Tetragonal LaPtAuIn2 from first principles

This crystal was built from LaPtPdAl2 (P4/nmm) by replacing Al by In, then replacing Pd by Au.

How was it computed?
We optimised the atoms and lattice with plane-wave PBEsol in VASP, keeping the symmetry. We then ran TASK (VASP) on the result. For comparison we relaxed it with the machine-learned potential PET-OMat-S.

Computing times, on virtual CPUs of a shared Intel Xeon server
Method | k-points | One run
PBEsol (VASP) | 7×7×3 | not given
r2SCAN (GPAW) | 7×7×3 | 12 min on 8 CPUs
TASK (VASP) | 7×7×3 | not given
PET-OMat-S | n/a | under 1 s on 1 CPU
One run is the wall time to compute the 10-atom cell from scratch, at fixed geometry with those k-points, plus any analysis of its bands, orbitals and charges, which differs between methods.

TASK is a meta-GGA for band gaps, whose exchange depends strongly on the kinetic energy density, with LDA correlation. The density of states is a broadened average over interpolated bands, and can be 20% or more from the value at the Fermi level itself.

Where are the atoms?
The crystal is tetragonal (P4/nmm). Its primitive cell in JSON:
{"lattice_angstrom": [[3.1735, 0.0, 3.1735], [3.1735, 0.0, -3.1735], [0.0, 11.3346, 0.0]], "species": ["In", "In", "In", "In", "Au", "Au", "La", "La", "Pt", "Pt"], "fractional": [[0.0, 0.0, 0.5], [0.5, 0.5, 0.5], [0.5, 0.0, 0.8636], [0.0, 0.5, 0.1364], [0.0, 0.0, 0.0], [0.5, 0.5, 0.0], [0.5, 0.0, 0.2594], [0.0, 0.5, 0.7406], [0.5, 0.0, 0.635], [0.0, 0.5, 0.365]]}

What is known of its stability?
At 0 K, PET-OMat-S finds a vibration that is very soft or unstable.

What does the calculation predict?
Formation energy (eV/atom): PBEsol gives −0.675, PET-OMat-S gives −0.678
Volume per atom (Å³): PBEsol gives 22.83, PET-OMat-S gives 23.86
Density of states at E_F (states/eV per atom): PBEsol gives 0.64, TASK gives 0.55

It has no band gap in PBEsol.